Magnetic moments of K3V2SbO6 (C2/m)

The starting structure is that of Na3Cu2SbO6 (C2/m), with Cu replaced by V, and Na replaced by K.

Method
VASP relaxed the atoms and the lattice in PBE+U, with PBE PAW potentials (O, K_sv, V_pv, Sb), a 520 eV cutoff, Gaussian smearing of 0.05 eV, U = 3.25 eV on V d and 5×5×2 k-points along the computed cell's own vectors. r2SCAN was run once at that geometry, with no U, from the same starting spins. The spins are collinear and spin–orbit coupling is left out, so no moment has an orbital part. An atom's moment is the part within a sphere round it, so the atoms' moments needn't add up to the cell's. In a test, such moments on V to Ni lay typically 0.2 to 0.4 μB from measured ordered moments. In a test, a search of spin orders like the one below ended with antiparallel spins for three in four known antiferromagnets, and with parallel ones for seven in eight ferromagnets.

Computing times, on virtual CPUs of a shared server
Method | k-points | Work | Runs | Total CPU time
PBE+U (VASP) | 5×5×2 | 1 cell of 24 atoms, relaxed | 8 | 3.3 h
r2SCAN (VASP) | 5×5×2 | 1 cell of 24 atoms, fixed geometry | 1 | 46 min
A total includes any relaxation, mostly from another method's geometry, and further runs for band edges, spin states, other properties or references, whose cells and meshes can differ.

The PBE+U formation energy is against the pure elements, each relaxed by the same method but with no U on V. It includes the fitted corrections of Wang et al. (2021) that the Materials Project uses: −0.687 eV for each O and −1.700 eV for each V. In a test on known compounds, such values lay typically 0.05 eV per atom from measured enthalpies, and over 0.18 in one case of ten. It doesn't show whether the crystal is stable against other compounds.

Structure
The crystal is monoclinic (C2/m). Its 24-atom cell in POSCAR format:
K3V2SbO6
1.0
2.8212 -4.8882 0.1336
2.8212 4.8882 0.1336
1.3201 0 12.2161
O K V Sb
12 6 4 2
Direct
0.5295 0.2169 0.411
0.658 0.658 0.0901
0.842 0.842 0.4099
0.2169 0.5295 0.411
0.9705 0.2831 0.089
0.2831 0.9705 0.089
0.0295 0.7169 0.911
0.158 0.158 0.5901
0.342 0.342 0.9099
0.7169 0.0295 0.911
0.4705 0.7831 0.589
0.7831 0.4705 0.589
0.924 0.576 0.25
0.576 0.924 0.25
0.25 0.25 0.25
0.424 0.076 0.75
0.076 0.424 0.75
0.75 0.75 0.75
0.6663 0.3337 0
0.3337 0.6663 0
0.1663 0.8337 0.5
0.8337 0.1663 0.5
0 0 0
0.5 0.5 0.5

Spin moments in μB, in the same order of atoms:
PBE+U: 0.00 0.00 0.00 0.00 0.00 0.00 0.00 0.00 0.00 0.00 0.00 0.00 0.00 0.00 0.00 0.00 0.00 0.00 2.62 −2.62 −2.62 2.62 0.00 0.00
r2SCAN: 0.00 0.00 0.00 0.00 0.00 0.00 0.00 0.00 0.00 0.00 0.00 0.00 0.00 0.00 0.00 0.00 0.00 0.00 2.51 −2.51 −2.51 2.51 0.00 0.00

Results
Net spin moment of the 24-atom cell: PBE+U gives 0.00 μB, r2SCAN gives 0.00 μB
Formation energy: PBE+U gives −2.004 eV/atom
Volume: PBE+U gives 13.97 Å³ per atom

In PBE+U the state given has antiparallel spins that cancel, and a gap at the computed k-points. Its spins started with sizes of 3 μB on V. The cell was doubled to hold this order. The crystal was first relaxed from a start with parallel spins, and two other patterns of signs were then tried at that geometry. The lower lay 73 meV per atom of V below the first state, so it was relaxed in its turn and is the one given. The first had parallel spins, with a net moment of 12.00 μB for this cell. An order that wasn't tried may lie lower. The relaxation kept the symmetry of the atoms and their starting spins. Any distortions of under 0.02 Å were then averaged out.